Relaxed structures from a DFT study of Hf on Si's site in GeSi (F-43m)

They can include metastable forms and reference structures, such as a clean host or a free molecule. Learned potentials proposed many of the starting structures, and made any amorphous part.

A periodic cell (Ge64HfSi63, charge +2), relaxed in r2SCAN:
128
Lattice="-11.0936 0 11.0936 0 11.0936 11.0936 -11.0936 11.0936 0" pbc="T T T"
Hf -10.787 11.442 2.457
Ge -5.564 2.785 2.777
Ge -8.329 5.55 2.78
Ge -2.8 5.583 2.788
Ge -5.54 8.318 2.788
Si -4.191 4.187 4.155
Si -6.933 6.93 4.158
Si -9.657 9.678 4.206
Si -12.545 12.55 4.227
Ge -5.554 0.009 5.544
Ge -11.091 5.55 5.547
Ge -2.844 2.854 5.62
Ge -5.569 5.552 5.573
Ge -0.015 5.581 5.57
Ge -13.875 8.322 5.557
Ge -8.278 8.292 5.599
Ge -2.786 8.325 5.556
Ge -11.093 11.118 5.577
Ge -5.536 11.097 5.56
Si -6.962 4.155 6.949
Si -4.172 6.938 6.944
Si -12.495 9.71 6.936
Si -9.694 12.514 6.947
Si -9.727 6.928 6.956
Si -6.927 9.733 6.957
Si -15.289 12.471 6.967
Si -12.475 15.283 6.966
Ge -8.328 5.54 8.347
Ge -13.87 5.555 8.325
Ge -2.801 5.551 8.342
Ge -16.645 8.325 8.326
Ge -11.096 8.336 8.327
Ge -5.559 8.317 8.332
Ge -0.018 8.315 8.308
Ge -13.865 11.107 8.329
Ge -8.325 11.108 8.335
Ge -11.097 13.879 8.337
Ge -5.59 2.788 8.362
Si -9.752 4.141 9.738
Si -6.953 6.935 9.727
Si -12.491 6.951 9.704
Si -15.247 9.705 9.702
Si -9.71 9.72 9.714
Si -4.184 9.734 9.699
Si -18.068 12.423 9.747
Si -12.477 12.489 9.718
Si -6.94 12.505 9.712
Si -15.271 15.246 9.736
Si -9.704 15.271 9.714
Si -12.48 18.022 9.706
Ge -11.007 0.096 10.981
Ge -2.83 8.289 11.049
Ge -13.866 2.788 11.088
Ge -8.309 2.797 11.084
Ge -5.574 5.539 11.102
Ge -16.645 5.558 11.095
Ge -11.113 5.572 11.102
Ge -19.412 8.342 11.094
Ge -13.868 8.328 11.1
Ge -8.331 8.332 11.106
Ge -16.618 11.085 11.103
Ge -11.097 11.096 11.104
Ge -5.562 11.108 11.097
Ge -13.867 13.867 11.105
Ge -8.328 13.878 11.102
Ge -11.1 16.645 11.103
Si -12.53 20.763 12.435
Si -12.528 4.21 12.483
Si -15.264 6.949 12.48
Si -9.716 6.944 12.488
Si -17.996 9.694 12.486
Si -12.486 9.713 12.489
Si -6.941 9.722 12.484
Si -15.253 12.486 12.491
Si -9.711 12.488 12.485
Si -4.174 12.513 12.466
Si -18.059 15.232 12.532
Si -12.48 15.258 12.486
Si -6.941 15.27 12.478
Si -15.278 18.02 12.506
Si -9.696 18.035 12.469
Ge -11.058 2.927 13.834
Ge -19.314 11.204 13.772
Ge -8.327 5.576 13.886
Ge -11.1 8.329 13.874
Ge -5.553 8.339 13.872
Ge -13.868 11.099 13.874
Ge -8.33 11.098 13.873
Ge -2.802 11.119 13.866
Ge -16.624 13.87 13.886
Ge -11.099 13.867 13.872
Ge -13.865 16.644 13.868
Ge -11.097 19.401 13.873
Si -12.49 6.951 15.262
Si -15.255 9.714 15.26
Si -9.716 9.715 15.259
Si -18 12.49 15.285
Si -12.487 12.489 15.261
Si -6.942 12.488 15.252
Si -20.8 15.305 15.3
Si -15.25 15.27 15.265
Si -9.712 15.256 15.254
Si -18.023 18.045 15.267
Si -12.494 18.031 15.27
Si -15.252 20.802 15.269
Ge -8.328 8.329 16.641
Ge -11.102 11.099 16.642
Ge -19.408 13.883 16.641
Ge -13.871 13.874 16.645
Ge -8.33 13.866 16.641
Ge -16.644 16.647 16.646
Si -12.49 9.714 18.025
Si -15.262 12.495 18.029
Si -9.717 12.486 18.026
Si -18.029 15.268 18.035
Si -12.491 15.27 18.024
Si -20.801 18.041 18.035
Si -15.262 18.031 18.037
Si -18.023 20.796 18.02
Ge -13.885 11.099 19.396
Ge -8.33 11.083 19.39
Ge -16.643 13.879 19.417
Ge -11.11 13.871 19.399
Ge -19.417 16.653 19.418
Si -12.515 12.489 20.77
Si -15.26 15.268 20.802
Si -18.033 18.039 20.806
Si -20.805 20.779 20.764

A periodic cell (Ge64HfSi63, charge -1, atomic moments summing to 0.5 μB), relaxed in r2SCAN:
128
Lattice="-11.0936 0 11.0936 0 11.0936 11.0936 -11.0936 11.0936 0" pbc="T T T"
Ge -5.53 5.535 0.01
Ge -11.089 13.785 2.706
Ge -5.535 2.765 2.779
Ge -13.84 11.073 2.769
Si -9.713 9.717 4.101
Si -4.161 4.17 4.165
Si -6.938 6.943 4.154
Si -12.481 12.495 4.161
Ge -2.774 2.773 5.545
Ge -5.548 5.56 5.543
Ge -8.329 8.348 5.513
Ge -11.091 11.081 5.523
Ge -8.312 2.765 5.558
Ge -11.081 5.535 5.561
Ge -0.056 5.636 5.619
Ge -16.624 11.089 5.561
Ge -8.319 13.857 5.598
Si -6.926 4.17 6.931
Si -4.157 6.942 6.934
Si -9.695 6.955 6.919
Si -12.474 9.709 6.928
Si -6.939 9.714 6.925
Si -15.245 12.496 6.939
Si -9.72 12.464 6.931
Si -12.489 15.246 6.948
Ge -5.546 2.774 8.318
Ge -13.848 5.522 8.336
Ge -8.322 5.556 8.307
Ge -11.092 8.316 8.32
Ge -5.533 8.346 8.316
Ge -19.414 11.071 8.347
Ge -13.869 11.087 8.315
Ge -8.318 11.093 8.326
Ge -11.09 13.856 8.322
Ge -5.519 13.859 8.342
Ge -8.312 16.619 8.319
Ge -13.857 16.654 8.33
Ge -11.085 2.736 8.373
Si -9.669 4.155 9.711
Si -12.463 6.921 9.72
Si -6.942 6.963 9.682
Si -15.254 9.708 9.711
Si -9.709 9.706 9.71
Si -4.136 9.712 9.719
Si -18.022 12.494 9.704
Si -12.483 12.479 9.701
Si -6.923 12.475 9.714
Si -15.239 15.247 9.698
Si -9.705 15.245 9.71
Si -12.467 18.04 9.718
Ge -5.477 5.633 11.04
Ge -13.812 2.736 11.101
Ge -11.08 5.518 11.103
Ge -13.863 8.315 11.092
Ge -8.314 8.327 11.103
Ge -16.657 11.081 11.093
Ge -11.092 11.097 11.095
Ge -5.53 11.094 11.107
Ge -19.481 13.778 11.094
Ge -13.863 13.856 11.094
Ge -8.312 13.861 11.098
Ge -11.085 16.639 11.1
Ge -13.83 19.44 11.119
Ge -21.907 11.21 11.368
Si -17.908 15.309 12.396
Si -12.414 20.839 12.444
Si -12.474 4.157 12.514
Si -9.709 6.928 12.477
Si -15.265 6.955 12.49
Si -18.081 9.718 12.471
Si -12.475 9.706 12.478
Si -6.92 9.706 12.491
Si -15.25 12.463 12.464
Si -9.699 12.477 12.486
Si -4.134 12.479 12.493
Si -12.474 15.244 12.479
Si -6.925 15.249 12.49
Si -9.703 18.037 12.482
Si -15.216 18.052 12.495
Ge -19.74 11.1 13.537
Hf -19.57 13.747 13.71
Ge -13.878 5.556 13.863
Ge -16.672 8.347 13.856
Ge -11.082 8.328 13.872
Ge -13.858 11.093 13.869
Ge -8.308 11.092 13.877
Ge -16.58 13.852 13.869
Ge -11.086 13.861 13.873
Ge -13.866 16.619 13.872
Ge -8.321 16.638 13.864
Ge -19.399 16.663 13.884
Ge -16.624 19.412 13.88
Ge -11.124 19.395 13.87
Si -12.504 6.964 15.243
Si -15.262 9.715 15.246
Si -18.04 12.343 15.231
Si -9.694 9.706 15.266
Si -12.469 12.475 15.263
Si -6.919 12.479 15.266
Si -15.233 15.236 15.274
Si -9.695 15.248 15.261
Si -17.999 18.019 15.278
Si -12.479 18 15.26
Si -15.233 20.802 15.264
Si -20.886 15.317 15.371
Ge -13.858 19.393 16.648
Ge -13.871 8.348 16.652
Ge -16.599 11.104 16.682
Ge -11.077 11.094 16.657
Ge -13.842 13.858 16.666
Ge -16.619 16.617 16.657
Ge -19.397 19.411 16.654
Si -12.466 9.712 18.05
Si -18.005 15.237 18.042
Si -15.234 18.01 18.043
Si -18.014 20.802 18.045
Si -15.204 12.475 18.074
Si -9.691 12.478 18.053
Si -12.446 15.232 18.058
Si -20.783 18.052 18.063
Ge -22.159 19.439 19.448
Ge -16.629 19.394 19.419
Ge -13.799 11.112 19.48
Si -15.22 15.231 20.833
Si -18.017 18 20.799
Si -12.345 12.385 20.934
Si -20.834 20.837 20.864
Ge -19.408 19.394 22.156

A periodic cell (Ge64HfSi63, charge +1, atomic moments summing to 0.6 μB), relaxed in r2SCAN:
128
Lattice="-11.0936 0 11.0936 0 11.0936 11.0936 -11.0936 11.0936 0" pbc="T T T"
Hf -10.861 11.368 2.533
Ge -5.543 8.323 2.778
Si -4.188 4.185 4.146
Si -6.93 6.929 4.15
Si -9.649 9.655 4.213
Si -12.554 12.552 4.236
Ge -5.552 0.005 5.548
Ge -2.845 2.848 5.618
Ge -11.092 5.542 5.552
Ge -5.562 5.551 5.565
Ge -0.007 5.571 5.563
Ge -8.277 8.277 5.606
Ge -11.106 11.093 5.588
Si -6.949 4.157 6.946
Si -4.162 6.943 6.933
Si -12.499 9.692 6.947
Si -9.695 12.502 6.937
Si -9.723 6.922 6.956
Si -6.922 9.73 6.951
Si -15.279 12.471 6.96
Si -12.469 15.278 6.961
Ge -11.096 2.775 8.321
Ge -5.575 2.771 8.346
Ge -13.866 5.546 8.321
Ge -8.334 5.534 8.34
Ge -2.795 5.551 8.334
Ge -16.643 8.324 8.321
Ge -11.095 8.321 8.332
Ge -5.555 8.311 8.327
Ge -0.008 8.322 8.314
Ge -13.867 11.098 8.327
Ge -8.324 11.098 8.331
Ge -11.095 13.867 8.332
Si -9.713 4.136 9.738
Si -12.488 6.936 9.712
Si -6.947 6.93 9.717
Si -15.254 9.708 9.706
Si -9.711 9.713 9.713
Si -4.179 9.731 9.693
Si -18.062 12.471 9.739
Si -12.483 12.485 9.713
Si -6.935 12.497 9.708
Si -15.268 15.248 9.72
Si -9.703 15.263 9.708
Si -12.472 18.021 9.703
Ge -10.983 0.111 11.036
Ge -2.836 8.274 11.048
Ge -13.857 2.781 11.091
Ge -5.572 5.531 11.103
Ge -16.641 5.554 11.091
Ge -11.097 5.552 11.096
Ge -19.411 8.34 11.088
Ge -13.871 8.323 11.096
Ge -8.329 8.321 11.1
Ge -16.636 11.092 11.094
Ge -11.096 11.096 11.098
Ge -5.559 11.097 11.098
Ge -19.467 13.821 11.139
Ge -13.871 13.865 11.1
Ge -8.325 13.871 11.098
Ge -11.096 16.638 11.1
Si -12.537 20.744 12.427
Si -12.506 4.194 12.49
Si -15.264 6.945 12.48
Si -9.716 6.938 12.488
Si -18.008 9.704 12.485
Si -12.485 9.71 12.481
Si -6.942 9.712 12.484
Si -15.257 12.481 12.486
Si -9.711 12.486 12.483
Si -4.165 12.5 12.467
Si -18.064 15.225 12.486
Si -12.482 15.253 12.483
Si -6.934 15.263 12.475
Si -15.279 18.011 12.496
Si -9.696 18.033 12.468
Ge -11.026 2.862 13.799
Ge -19.362 11.208 13.751
Ge -13.885 5.573 13.871
Ge -8.324 5.552 13.87
Ge -11.1 8.326 13.872
Ge -5.559 8.321 13.869
Ge -13.868 11.093 13.869
Ge -8.326 11.096 13.87
Ge -2.816 11.093 13.882
Ge -16.643 13.867 13.869
Ge -11.097 13.867 13.87
Ge -5.559 13.867 13.867
Ge -13.872 16.635 13.866
Ge -8.326 16.638 13.868
Ge -11.105 19.377 13.881
Si -12.488 6.944 15.258
Si -15.257 9.714 15.257
Si -9.709 9.709 15.257
Si -18.014 12.475 15.265
Si -12.484 12.482 15.255
Si -6.94 12.483 15.256
Si -20.811 15.288 15.278
Si -15.257 15.254 15.256
Si -9.71 15.254 15.255
Si -18.033 18.03 15.26
Si -12.5 18.013 15.274
Si -15.268 20.784 15.274
Ge -13.87 8.33 16.64
Ge -8.323 8.322 16.644
Ge -16.632 11.101 16.646
Ge -11.096 11.094 16.64
Ge -19.411 13.875 16.628
Ge -13.868 13.868 16.64
Ge -8.326 13.865 16.643
Ge -16.642 16.64 16.639
Ge -13.876 19.405 16.651
Si -12.485 9.714 18.027
Si -15.257 12.49 18.027
Si -9.714 12.481 18.028
Si -18.03 15.259 18.026
Si -12.483 15.254 18.029
Si -20.803 18.038 18.035
Si -15.263 18.023 18.035
Si -18.027 20.802 18.025
Ge -13.874 11.102 19.401
Ge -8.322 11.092 19.407
Ge -16.64 13.874 19.412
Ge -19.415 16.646 19.412
Si -12.495 12.476 20.785
Si -15.254 15.259 20.802
Si -18.031 18.035 20.801
Si -20.807 20.796 20.778

A periodic cell (Ge64HfSi63), relaxed in r2SCAN:
128
Lattice="-11.0936 0 11.0936 0 11.0936 11.0936 -11.0936 11.0936 0" pbc="T T T"
Ge -2.745 2.745 0.022
Ge -2.803 5.57 2.778
Ge -11.155 13.922 3.039
Si -6.955 6.962 4.138
Si -9.71 9.799 4.064
Si -4.178 4.166 4.16
Si -12.553 12.46 4.241
Ge -5.567 5.572 5.527
Ge -8.355 8.376 5.486
Ge -2.816 2.784 5.573
Ge -0.015 5.581 5.57
Ge -13.865 8.313 5.552
Ge -11.099 11.08 5.554
Si -6.934 4.166 6.915
Si -4.172 6.941 6.92
Si -9.708 6.96 6.901
Si -12.479 9.694 6.944
Si -6.956 9.724 6.897
Si -15.254 12.471 6.931
Si -9.714 12.485 6.927
Si -12.488 15.256 6.934
Ge -11.071 2.744 8.347
Ge -5.52 2.784 8.276
Ge -13.859 5.533 8.328
Ge -8.316 5.57 8.291
Ge -2.784 5.553 8.31
Ge -16.635 8.313 8.322
Ge -11.093 8.306 8.329
Ge -5.569 8.336 8.288
Ge -0.016 8.288 8.275
Ge -13.867 11.09 8.32
Ge -8.328 11.097 8.312
Ge -2.81 11.086 8.284
Ge -11.099 13.869 8.317
Ge -5.539 13.863 8.329
Ge -8.319 16.64 8.321
Si -17.946 12.46 9.633
Si -9.648 4.146 9.714
Si -12.467 6.904 9.72
Si -6.934 6.946 9.694
Si -15.243 9.694 9.708
Si -9.709 9.707 9.704
Si -4.18 9.702 9.692
Si -12.483 12.481 9.703
Si -6.939 12.478 9.704
Si -15.253 15.255 9.698
Si -9.711 15.253 9.703
Si -12.487 18.021 9.699
Ge -19.147 13.924 11.029
Ge -11.166 21.916 11.02
Ge -11.071 5.513 11.117
Ge -5.523 5.582 11.078
Ge -19.406 8.314 11.089
Ge -13.858 8.307 11.095
Ge -8.322 8.322 11.089
Ge -2.818 8.289 11.077
Ge -16.634 11.08 11.089
Ge -11.097 11.094 11.089
Ge -5.554 11.091 11.09
Ge -13.87 13.869 11.088
Ge -8.325 13.867 11.09
Ge -11.098 16.64 11.089
Ge -5.539 16.63 11.093
Hf -10.189 1.858 11.997
Si -12.473 4.147 12.54
Si -9.7 6.934 12.486
Si -15.286 6.96 12.478
Si -12.482 9.707 12.478
Si -6.935 9.704 12.481
Si -18.122 9.799 12.478
Si -15.259 12.485 12.472
Si -9.71 12.479 12.476
Si -4.166 12.469 12.485
Si -17.948 15.319 12.496
Si -12.484 15.253 12.476
Si -6.939 15.253 12.477
Si -15.257 18.023 12.483
Si -9.716 18.029 12.471
Si -12.554 20.717 12.494
Ge -19.647 11.327 13.635
Ge -16.702 8.375 13.832
Ge -11.097 8.322 13.865
Ge -5.547 8.319 13.868
Ge -13.875 11.097 13.859
Ge -8.323 11.094 13.864
Ge -2.781 11.088 13.869
Ge -16.634 13.87 13.878
Ge -11.097 13.867 13.862
Ge -5.554 13.867 13.863
Ge -19.41 16.644 13.87
Ge -13.866 16.64 13.868
Ge -8.329 16.645 13.859
Ge -11.098 19.407 13.875
Si -15.29 9.723 15.23
Si -18.123 12.482 15.157
Si -12.482 12.478 15.247
Si -9.71 15.253 15.248
Si -12.492 6.946 15.253
Si -9.706 9.704 15.251
Si -6.935 12.476 15.251
Si -20.784 15.319 15.332
Si -15.243 15.251 15.261
Si -18.021 18.026 15.259
Si -12.479 18.017 15.261
Si -15.255 20.792 15.258
Ge -13.899 8.336 16.618
Ge -8.319 8.318 16.639
Ge -16.703 11.123 16.578
Ge -11.097 11.091 16.633
Ge -5.548 11.089 16.638
Ge -19.402 13.87 16.647
Ge -13.858 13.863 16.648
Ge -8.323 13.867 16.633
Ge -16.636 16.635 16.645
Ge -11.094 16.63 16.648
Si -12.494 9.702 18.007
Si -15.289 12.48 17.99
Si -9.7 12.469 18.019
Si -12.465 15.235 18.049
Si -18.018 15.251 18.038
Si -20.797 18.023 18.023
Si -15.247 18.017 18.033
Si -18.021 20.791 18.025
Ge -8.318 11.088 19.405
Si -20.786 20.717 20.726
Si -12.479 12.415 20.8
Si -15.23 15.235 20.815
Si -18.019 18.017 20.801

A periodic cell (Ge64HfSi63, charge +1, atomic moments summing to 0.5 μB), relaxed in r2SCAN:
128
Lattice="-11.0936 0 11.0936 0 11.0936 11.0936 -11.0936 11.0936 0" pbc="T T T"
Ge -5.549 5.552 0.002
Hf -10.839 11.365 2.516
Ge -5.556 2.78 2.779
Si -6.923 6.927 4.149
Si -4.177 4.183 4.152
Si -9.651 9.659 4.217
Si -12.542 12.556 4.222
Ge -8.325 2.775 5.55
Ge -2.836 2.833 5.612
Ge -5.559 5.548 5.564
Ge -8.274 8.273 5.605
Ge -2.781 8.325 5.553
Ge -11.107 11.097 5.587
Si -6.948 4.157 6.946
Si -4.168 6.939 6.939
Si -12.504 9.696 6.947
Si -9.699 12.502 6.941
Si -9.725 6.917 6.957
Si -6.924 9.728 6.95
Si -15.284 12.474 6.959
Si -12.473 15.28 6.952
Ge -5.577 2.772 8.347
Ge -13.869 5.546 8.327
Ge -8.333 5.529 8.347
Ge -2.795 5.549 8.333
Ge -16.646 8.322 8.325
Ge -11.096 8.326 8.331
Ge -5.559 8.313 8.33
Ge -13.874 11.103 8.331
Ge -8.327 11.1 8.329
Ge -11.102 13.875 8.329
Ge -5.551 13.873 8.323
Si -9.723 4.132 9.739
Si -12.487 6.936 9.712
Si -6.946 6.927 9.72
Si -15.257 9.704 9.71
Si -9.711 9.713 9.716
Si -4.179 9.726 9.696
Si -18.063 12.474 9.738
Si -12.481 12.483 9.714
Si -6.938 12.491 9.71
Si -15.27 15.249 9.72
Si -9.704 15.26 9.708
Si -12.471 18.022 9.695
Ge -11.004 0.104 11.022
Ge -2.833 8.272 11.047
Ge -13.858 2.784 11.095
Ge -11.1 5.553 11.098
Ge -19.411 8.337 11.089
Ge -13.867 8.327 11.098
Ge -8.327 8.322 11.099
Ge -16.64 11.096 11.091
Ge -11.099 11.096 11.103
Ge -5.557 11.1 11.099
Ge -19.46 13.828 11.135
Ge -13.872 13.869 11.096
Ge -8.325 13.872 11.098
Ge -16.667 16.623 11.106
Ge -11.098 16.641 11.094
Si -12.537 20.75 12.424
Si -12.501 4.189 12.493
Si -15.26 6.941 12.478
Si -9.713 6.935 12.484
Si -18.011 9.701 12.486
Si -12.484 9.709 12.488
Si -6.942 9.713 12.482
Si -15.259 12.482 12.48
Si -9.709 12.484 12.483
Si -4.168 12.502 12.471
Si -18.064 15.226 12.494
Si -12.48 15.252 12.48
Si -6.936 15.259 12.477
Si -15.279 18.011 12.498
Si -9.694 18.027 12.465
Ge -11.007 2.853 13.781
Ge -19.344 11.198 13.777
Ge -13.879 5.572 13.872
Ge -8.326 5.555 13.873
Ge -16.632 8.324 13.869
Ge -11.095 8.323 13.869
Ge -5.559 8.325 13.87
Ge -13.871 11.101 13.866
Ge -8.328 11.095 13.871
Ge -2.814 11.097 13.879
Ge -16.636 13.874 13.869
Ge -11.099 13.865 13.87
Ge -13.869 16.636 13.866
Ge -8.325 16.64 13.869
Ge -11.101 19.38 13.875
Si -12.487 6.946 15.259
Si -15.251 9.711 15.255
Si -9.714 9.71 15.257
Si -18.007 12.487 15.271
Si -12.484 12.479 15.257
Si -6.942 12.485 15.252
Si -20.814 15.283 15.273
Si -15.255 15.257 15.26
Si -9.709 15.251 15.252
Si -18.032 18.029 15.26
Si -12.5 18.021 15.272
Si -15.268 20.791 15.274
Ge -8.326 8.325 16.639
Ge -16.63 11.097 16.645
Ge -11.094 11.099 16.644
Ge -5.561 11.1 16.644
Ge -19.417 13.879 16.631
Ge -13.869 13.868 16.64
Ge -16.646 16.64 16.642
Ge -11.095 16.636 16.64
Ge -11.099 5.572 16.651
Ge -13.883 19.407 16.653
Si -12.485 9.711 18.024
Si -15.259 12.49 18.029
Si -9.709 12.482 18.031
Si -18.032 15.256 18.03
Si -12.489 15.257 18.027
Si -20.8 18.035 18.032
Si -15.266 18.018 18.04
Si -18.032 20.796 18.029
Ge -11.097 8.325 19.403
Ge -13.876 11.098 19.401
Ge -8.322 11.093 19.41
Ge -11.1 13.873 19.407
Ge -19.416 16.646 19.414
Si -12.5 12.485 20.779
Si -15.258 15.255 20.805
Si -18.031 18.029 20.804
Si -20.808 20.793 20.784

A periodic cell (Ge64HfSi63, charge -1, atomic moments summing to 0.4 μB), relaxed in r2SCAN:
128
Lattice="-11.0936 0 11.0936 0 11.0936 11.0936 -11.0936 11.0936 0" pbc="T T T"
Ge -5.533 2.764 2.774
Ge -5.572 8.333 2.759
Ge -13.835 11.07 2.764
Si -9.707 9.708 4.112
Si -12.473 12.493 4.149
Si -4.156 4.161 4.162
Si -6.934 6.935 4.158
Ge -5.545 5.55 5.545
Ge -8.332 8.333 5.523
Ge -11.091 11.084 5.523
Ge -13.865 13.858 5.54
Ge -8.318 2.765 5.556
Ge -11.089 5.54 5.562
Ge -0.036 5.613 5.607
Ge -13.858 8.311 5.553
Ge -16.63 11.088 5.556
Ge -5.489 11.059 5.595
Ge -8.317 13.884 5.62
Si -6.929 4.161 6.933
Si -9.697 6.942 6.928
Si -4.159 6.937 6.931
Si -12.47 9.709 6.929
Si -6.948 9.7 6.931
Si -15.248 12.485 6.937
Si -9.716 12.459 6.936
Si -12.488 15.24 6.941
Ge -5.552 2.764 8.318
Ge -13.851 5.533 8.334
Ge -8.32 5.553 8.313
Ge -2.765 5.555 8.32
Ge -16.632 8.312 8.327
Ge -11.092 8.318 8.321
Ge -5.536 8.339 8.316
Ge -13.866 11.089 8.319
Ge -8.317 11.094 8.329
Ge -11.089 13.862 8.324
Ge -5.524 13.864 8.337
Ge -8.31 16.637 8.331
Ge -11.085 2.749 8.366
Ge -19.425 11.073 8.351
Si -9.67 4.151 9.713
Si -12.466 6.924 9.717
Si -6.939 6.956 9.687
Si -15.255 9.71 9.714
Si -9.703 9.703 9.709
Si -4.14 9.711 9.712
Si -18.037 12.494 9.713
Si -12.48 12.473 9.706
Si -6.921 12.476 9.715
Si -15.237 15.238 9.689
Si -9.702 15.247 9.711
Si -12.474 18.031 9.712
Ge -5.473 5.621 11.038
Ge -13.819 2.75 11.098
Ge -16.625 5.538 11.096
Ge -11.087 5.521 11.097
Ge -13.864 8.318 11.094
Ge -8.316 8.325 11.101
Ge -16.665 11.085 11.096
Ge -11.088 11.095 11.095
Ge -5.53 11.094 11.103
Ge -19.5 13.774 11.115
Ge -13.863 13.861 11.099
Ge -8.312 13.864 11.099
Ge -11.089 16.638 11.097
Ge -13.842 19.432 11.107
Ge -21.94 11.215 11.343
Si -17.933 15.329 12.398
Si -12.417 20.833 12.428
Si -12.469 4.149 12.512
Si -15.258 6.942 12.487
Si -9.708 6.926 12.473
Si -18.077 9.708 12.476
Si -12.475 9.705 12.479
Si -6.92 9.704 12.487
Si -15.257 12.464 12.472
Si -9.698 12.476 12.486
Si -4.131 12.474 12.488
Si -12.474 15.246 12.483
Si -6.921 15.249 12.486
Si -15.217 18.046 12.492
Si -9.703 18.027 12.481
Ge -19.675 11.104 13.605
Hf -19.538 13.721 13.733
Ge -22.173 13.763 13.77
Ge -13.87 5.551 13.864
Ge -8.305 5.585 13.88
Ge -11.084 8.325 13.869
Ge -13.857 11.097 13.869
Ge -8.309 11.092 13.875
Ge -16.586 13.892 13.875
Ge -11.085 13.865 13.874
Ge -13.854 16.635 13.875
Ge -8.319 16.637 13.865
Ge -16.625 19.414 13.877
Ge -11.118 19.403 13.858
Si -12.491 6.949 15.244
Si -15.248 9.695 15.235
Si -9.697 9.705 15.264
Si -17.995 12.396 15.301
Si -12.47 12.478 15.263
Si -6.921 12.478 15.263
Si -20.879 15.3 15.338
Si -15.227 15.259 15.279
Si -9.698 15.251 15.263
Si -18.005 18.032 15.278
Si -12.47 18.015 15.261
Si -15.234 20.802 15.259
Ge -13.863 8.333 16.646
Ge -11.083 11.094 16.654
Ge -13.846 13.866 16.662
Ge -16.624 16.639 16.659
Ge -19.403 19.418 16.658
Si -12.472 9.71 18.043
Si -15.234 18.019 18.044
Si -18.02 20.805 18.047
Si -15.211 12.477 18.066
Si -9.696 12.475 18.05
Si -12.451 15.234 18.058
Si -18.002 15.259 18.054
Si -20.787 18.046 18.061
Ge -22.171 19.432 19.438
Ge -13.805 11.112 19.472
Si -15.222 15.232 20.824
Si -18.016 18.016 20.807
Si -12.359 12.407 20.918
Si -20.854 20.836 20.862
Ge -19.422 19.403 22.158

A periodic cell (Ge64HfSi63), relaxed in r2SCAN:
128
Lattice="-11.0936 0 11.0936 0 11.0936 11.0936 -11.0936 11.0936 0" pbc="T T T"
Ge -2.738 2.736 0.019
Ge -5.535 5.533 0.002
Ge -2.8 5.569 2.778
Ge -11.097 8.31 2.786
Ge -11.149 13.929 3.056
Si -6.956 6.97 4.138
Si -9.715 9.809 4.059
Si -4.18 4.172 4.159
Si -12.549 12.456 4.24
Ge -5.569 5.575 5.524
Ge -8.359 8.38 5.481
Ge -2.814 2.785 5.571
Ge -11.091 5.533 5.558
Ge -0.011 5.587 5.575
Ge -13.864 8.309 5.555
Ge -11.096 11.075 5.558
Si -6.934 4.172 6.913
Si -4.173 6.943 6.92
Si -9.707 6.964 6.902
Si -12.478 9.692 6.948
Si -6.956 9.725 6.895
Si -15.253 12.473 6.934
Si -9.715 12.487 6.93
Si -12.485 15.259 6.935
Ge -5.524 2.785 8.28
Ge -13.854 5.528 8.333
Ge -8.314 5.57 8.292
Ge -2.785 5.551 8.309
Ge -16.632 8.309 8.323
Ge -11.09 8.302 8.332
Ge -5.57 8.334 8.288
Ge -0.014 8.295 8.283
Ge -13.864 11.087 8.323
Ge -8.327 11.094 8.311
Ge -2.811 11.078 8.282
Ge -11.097 13.869 8.321
Ge -5.537 13.858 8.329
Ge -8.316 16.637 8.321
Ge -11.075 2.737 8.356
Si -17.948 12.456 9.639
Si -9.644 4.146 9.716
Si -12.462 6.902 9.724
Si -6.936 6.949 9.698
Si -15.239 9.692 9.71
Si -9.707 9.708 9.705
Si -4.182 9.702 9.694
Si -12.481 12.482 9.706
Si -6.937 12.477 9.705
Si -15.253 15.259 9.702
Si -9.708 15.256 9.706
Si -12.488 18.024 9.699
Ge -19.133 13.929 11.039
Ge -11.142 21.937 11.045
Ge -11.064 5.508 11.121
Ge -5.52 5.587 11.083
Ge -19.401 8.31 11.09
Ge -13.854 8.302 11.097
Ge -8.321 8.323 11.094
Ge -2.811 8.295 11.079
Ge -16.628 11.076 11.09
Ge -11.094 11.091 11.092
Ge -5.549 11.091 11.092
Ge -13.866 13.869 11.09
Ge -8.32 13.865 11.092
Ge -11.097 16.64 11.089
Hf -10.207 1.919 11.982
Si -12.469 4.144 12.541
Si -9.7 6.938 12.487
Si -15.285 6.964 12.48
Si -12.482 9.709 12.48
Si -6.933 9.709 12.481
Si -18.127 9.809 12.471
Si -15.257 12.488 12.472
Si -9.709 12.482 12.478
Si -4.163 12.473 12.488
Si -17.94 15.326 12.507
Si -12.481 15.257 12.479
Si -6.937 15.255 12.48
Si -15.253 18.031 12.486
Si -9.714 18.033 12.472
Si -12.543 20.724 12.495
Ge -19.68 11.337 13.598
Ge -16.706 8.38 13.828
Ge -8.317 5.553 13.871
Ge -11.094 8.323 13.866
Ge -5.548 8.32 13.87
Ge -13.876 11.094 13.86
Ge -8.322 11.092 13.865
Ge -16.633 13.861 13.884
Ge -11.096 13.865 13.867
Ge -5.552 13.865 13.866
Ge -13.866 16.638 13.871
Ge -8.327 16.645 13.86
Ge -13.873 22.179 13.868
Si -18.135 12.471 15.146
Si -15.292 9.725 15.231
Si -9.707 15.254 15.25
Si -12.489 6.949 15.251
Si -9.706 9.709 15.254
Si -12.482 12.477 15.25
Si -6.935 12.478 15.252
Si -15.243 15.25 15.265
Si -20.775 15.326 15.342
Si -18.019 18.027 15.262
Si -12.478 18.015 15.265
Si -15.253 20.794 15.261
Ge -13.899 8.334 16.617
Ge -16.709 11.125 16.572
Ge -11.096 11.091 16.639
Ge -5.548 11.089 16.639
Ge -19.397 13.86 16.648
Ge -8.322 13.865 16.636
Ge -16.632 16.634 16.649
Ge -19.411 19.413 16.64
Ge -13.858 13.858 16.651
Si -12.493 9.701 18.006
Si -15.292 12.477 17.988
Si -9.7 12.473 18.025
Si -18.016 15.25 18.038
Si -20.794 18.031 18.028
Si -15.243 18.015 18.038
Si -18.02 20.794 18.028
Si -12.464 15.234 18.052
Ge -19.413 22.178 19.408
Si -20.786 20.724 20.738
Si -12.482 12.397 20.799
Si -15.229 15.233 20.816
Si -18.015 18.015 20.803
